Computed properties of V6In2N (Fm-3m)

This crystal was modelled from Ti6In2N (Fm-3m) by replacing Ti by V.

Method
Structure relaxed by PBEsol in our DFT code. Relaxed separately: the hybrid HSE06 (our DFT code) and the machine-learned potential PET-OMAD-S.

Computing times, on virtual CPUs of a shared AMD EPYC server
Method | k-points | One run
PBEsol (our DFT code) | 7×7×7 | 12 s on 1 CPU
r2SCAN (our DFT code) | 7×7×7 | 16 s on 1 CPU
r2SCAN-L (VASP) | 7×7×7 | not given
HSE06 (our DFT code) | 7×7×7 | 42 s on 6 CPUs
HISS (our DFT code) | 7×7×7 | 42 s on 6 CPUs
PET-OMAD-S | n/a | under 1 s on 1 CPU
PBEsol+DMFT (w2dynamics) | 12×12×12 | not given
One run is the wall time to compute the 9-atom cell from scratch, at fixed geometry with those k-points, plus any analysis of its bands, orbitals and charges, which differs between methods. DMFT's k-points and times are for primitive cells, which can have fewer atoms, and one run covers its bands and all the iterations of its loop.

A machine-learned potential finds that this structure, once disturbed, distorts and gains at least 16 meV per atom. HSE06 tends to make a metal's bands too wide and its moments too large, so a GGA is often nearer to measurement. The density of states is a broadened average over interpolated bands, and can be 20% or more from the value at the Fermi level itself.

Properties
Property | Method and value
Formation energy (eV/atom) | PBEsol gives −0.262, HSE06 gives −0.267, PET-OMAD-S gives −0.294
Volume per atom (Å³) | PBEsol gives 13.46, HSE06 gives 13.50, PET-OMAD-S gives 13.40
Bulk modulus (GPa) | PET-OMAD-S gives 188
Density of states at E_F (states/eV per atom) | PBEsol gives 0.96, HSE06 gives 0.65

It has no band gap in PBEsol, and the states at the Fermi level are mainly V d. It has none in HSE06 or HISS either. Dynamical mean-field theory (PBEsol+DMFT in w2dynamics; U = 5.8 eV and J = 0.64 eV on V d; a static U of 6 eV on N p) describes the paramagnet at 600 K. Such results depend on U and J, and some true Mott insulators stay metals. The paramagnet is a Fermi liquid. It has a mass enhancement of 1.5 and no large unscreened d moment.

Stability
At 0 K, PBEsol finds almost no stiffness against one strain, though HSE06 finds no imaginary vibration at the zone centre.

Structure
The crystal is cubic (Fm-3m). Its primitive cell in JSON:
{"lattice_angstrom": [[0.0, 3.9271, 3.9271], [3.9271, 0.0, 3.9271], [3.9271, 3.9271, 0.0]], "species": ["N", "V", "V", "V", "V", "V", "V", "In", "In"], "fractional": [[0.0, 0.0, 0.0], [0.7409, 0.2591, 0.2591], [0.2591, 0.7409, 0.7409], [0.2591, 0.7409, 0.2591], [0.7409, 0.2591, 0.7409], [0.2591, 0.2591, 0.7409], [0.7409, 0.7409, 0.2591], [0.25, 0.25, 0.25], [0.75, 0.75, 0.75]]}